BaLaPd4As4 (C2/m)

This crystal was derived from SrLaPd4As4 (C2/m; itself made from SrPd2As2 by substitution) by replacing Sr by Ba.

How was it computed?
VASP relaxed the cell in PBEsol, with PBE PAW potentials (As, Pd, Ba_sv_GW, La), a 520 eV cutoff, Gaussian smearing of 0.1 eV. A copy was also relaxed with the machine-learned potential SevenNet-l3i5.

Computing times, on virtual CPUs of a shared server
Method | k-points | One run
PBEsol (VASP) | 8×8×4 | 3.3 min on 6 CPUs
r2SCAN+rVV10 (VASP) | 8×8×4 | 38 min on 8 CPUs
SevenNet-l3i5 | n/a | under 1 s on 1 CPU
One run is the wall time to compute the 10-atom cell from scratch, at fixed geometry with those k-points, plus any analysis of its bands, orbitals and charges, which differs between methods.

The density of states is a broadened average over interpolated bands, and can be 20% or more from the value at the Fermi level itself. The k-mesh alone can make changes of about 3% in the density of states, so its trend here is hardly resolved.

What does the calculation predict?
Method | Formation energy (eV/atom) | Volume per atom (Å³) | Density of states at E_F (states/eV per atom)
PBEsol | −0.863 | 19.73 | 0.39
SevenNet-l3i5 | −0.849 | 20.98 | n/a

It has no band gap in PBEsol, and the states at the Fermi level are mainly Pd d and As p.

What is known of its stability?
At 0 K, SevenNet-l3i5 finds it unstable against strain.

Where are the atoms?
The crystal is monoclinic, C2/m (No. 12), with a = 11.212 Å, b = 4.367 Å, c = 8.761 Å, β = 113.1°. Its sites are As 4i (0.6273, 0, 0.314), 4i (0.3791, 0, 0.181); Ba 2c (0, 0, 1/2); Pd 4i (0.7497, 0, 0.125), 4i (0.2474, 0, 0.361); La 2a (0, 0, 0).